Pb4Zn3SnSe4Te4 (C2/m)

Pb4Zn3SnSe4Te4 was modelled from PbCdSeTe (P2/m; itself made from PbTe by substitution) by replacing Cd by Mg, then replacing Mg by Sn, then replacing 75% of the Sn by Zn in an ordered pattern.

The geometry is from r2SCAN (VASP, 450 eV cutoff) under symmetry constraints. Values from PBEsol (VASP) and the machine-learned potential MACE-MPA-0 follow a separate relaxation.

Computing times, on virtual CPUs of a shared Intel Xeon server
Method | k-points | One run
r2SCAN (VASP) | 5×5×5 | 6.8 min on 16 CPUs
PBEsol (VASP) | 5×5×5 | 3.2 min on 12 CPUs
HSE06 (VASP) | 3×3×3 | 67 min on 16 CPUs
MACE-MPA-0 | n/a | under 1 s on 1 CPU
One run is the wall time to compute the 16-atom cell from scratch, at fixed geometry with those k-points, plus any analysis of its bands, orbitals and charges, which differs between methods.

A machine-learned potential finds that this structure, once disturbed, distorts and gains at least 75 meV per atom. The density of states is a broadened average over interpolated bands, and can be 20% or more from the value at the Fermi level itself.

{"space_group": "C2/m (No. 12)", "abc_angstrom": [14.455, 8.716, 8.715], "angles": [90, 125.71, 90], "sites": [["Se", "4i", 0.2458, 0, 0.2409], ["Se", "4i", 0.7356, 0, 0.2276], ["Zn", "4e", 0.25, 0.25, 0], ["Zn", "2b", 0, 0.5, 0], ["Sn", "2a", 0, 0, 0], ["Te", "8j", 0.476, 0.2392, 0.21], ["Pb", "2c", 0, 0, 0.5], ["Pb", "2d", 0, 0.5, 0.5], ["Pb", "4f", 0.25, 0.25, 0.5]]}

Property | r2SCAN | PBEsol | MACE-MPA-0
Formation energy (eV/atom) | −0.400 | −0.303 | −0.345
Volume per atom (Å³) | 27.86 | 26.71 | 29.17
Bulk modulus (GPa) | n/a | n/a | 26
Density of states within 0.4 eV of E_F (states/eV per atom) | 0.12 | 0.18 | n/a

It has no band gap in r2SCAN.

At 0 K, MACE-MPA-0 finds it unstable, with imaginary vibration at the zone centre (down to 103i cm⁻¹).